Triclinic HfWGeSiO8 from first principles

HfWGeSiO8 was derived from Sn2GeSiO8 (C2/m; itself made from SiO2 by substitution) by replacing Sn by Hf, then replacing 50% of the Hf by Pb in an ordered pattern, then replacing Pb by W.

We optimised the atoms and lattice with plane-wave r2SCAN in VASP, keeping the symmetry. For comparison we relaxed it with LDA (VASP) and the machine-learned potential PET-MAD-S 1.6.

Computing times, on virtual CPUs of a shared server
Method | k-points | One run
r2SCAN (VASP) | 6×6×6 | not given
r2SCAN (GPAW) | 6×6×6 | 6.3 min on 8 CPUs
LDA (VASP) | 6×6×6 | not given
TPSS (VASP) | 6×6×6 | not given
PET-MAD-S 1.6 | n/a | under 1 s on 1 CPU
One run is the wall time to compute the 12-atom cell from scratch, at fixed geometry with those k-points, plus any analysis of its bands, orbitals and charges, which differs between methods.

The density of states is a broadened average over interpolated bands, and can be 20% or more from the value at the Fermi level itself.

The crystal is triclinic (P-1). Its primitive cell in extended XYZ format, in Å:
12
Lattice="4.5864 -2.8848 0.0346 4.5885 2.8879 0.0265 0.0312 -0.0062 4.6081" pbc="T T T"
O 5.854 0.025 1.359
O 5.508 1.523 3.721
O 7.93 0.025 3.421
O 3.698 -1.526 0.948
O 1.276 -0.029 1.248
O 5.448 -1.533 3.85
O 3.352 -0.028 3.31
O 3.758 1.53 0.819
Si 0 0 0
Ge 4.587 0.002 0.031
W 2.309 -1.446 2.321
Hf 2.31 1.441 2.317

Property | Method and value
Formation energy (eV/atom) | r2SCAN gives −2.559, LDA gives −2.772
Volume per atom (Å³) | r2SCAN gives 10.17, LDA gives 9.98, PET-MAD-S 1.6 gives 10.12
Bulk modulus (GPa) | PET-MAD-S 1.6 gives 263
Density of states within 0.4 eV of E_F (states/eV per atom) | r2SCAN gives 0.18, LDA gives 0.22

It has no band gap in r2SCAN, and the states at the Fermi level are mainly W d.

At 0 K, PET-MAD-S 1.6 finds no imaginary vibration at the zone centre.